Orthorhombic K3LiO2 from first principles

This crystal was modelled from Na3AgO2 (Ibam) by replacing Na by K, then replacing Ag by Li.

Method
Our DFT code relaxed the cell in HSE06, with our DFT code's soft PAW datasets, plane waves to 420 eV, Gaussian smearing of 0.02 eV, and energies, forces and stresses corrected to twice the k-points along each axis by r2SCAN's change. A copy was also relaxed with r2SCAN (our DFT code) and the machine-learned potential SevenNet-l3i5.

Computing times, on virtual CPUs of a shared AMD EPYC server
Method | k-points | One run
HSE06 (our DFT code) | 4×4×4 | 61 s on 2 CPUs
r2SCAN (our DFT code) | 6×6×6 | 79 s on 1 CPU
r2SCAN+D3(BJ) (our DFT code) | 6×6×6 | 46 s on 1 CPU
revM11 (VASP) | 3×3×3 | not given
SevenNet-l3i5 | n/a | under 1 s on 1 CPU
One run is the wall time to compute the 12-atom cell from scratch, at fixed geometry with those k-points, plus any analysis of its bands, orbitals and charges, which differs between methods. Semilocal runs correct the energies, forces and stresses of HSE06 (our DFT code) for a coarse k-mesh, and a single run's time leaves them out.

A machine-learned potential finds that this structure, once disturbed, distorts and gains at least 25 meV per atom.

Structure
The crystal is orthorhombic (Ibam). Its primitive cell in POSCAR format:
K3LiO2
1.0
-2.9998 5.8774 3.3857
2.9998 -5.8774 3.3857
2.9998 5.8774 -3.3857
O K Li
4 6 2
Direct
0.6118 0.7825 0.3943
0.3882 0.2175 0.6057
0.8882 0.2825 0.1707
0.1118 0.7175 0.8293
0.75 0.75 0
0.25 0.25 0
0.0157 0.75 0.2657
0.9843 0.25 0.7343
0.4843 0.75 0.7343
0.5157 0.25 0.2657
0.5 0 0.5
0 0.5 0.5

Properties
Method | Band gap (eV) | Formation energy (eV/atom) | Volume per atom (Å³) | Harmonic-mean electron mass (m_e)
HSE06 | 3.16 | −1.118 | 19.90 | n/a
r2SCAN | 2.32 | −1.278 | 19.58 | 0.437
SevenNet-l3i5 | n/a | −1.172 | 20.65 | n/a

In HSE06 the gap is direct. revM11 typically makes a semiconductor's gap 4.3 eV too wide. The hybrid revM11 in the program VASP disagrees on the band gap, giving 7.68 eV.

Stability
At 0 K, HSE06 finds no imaginary vibration at the zone centre, though PBEsol in our DFT code finds it unstable against strain.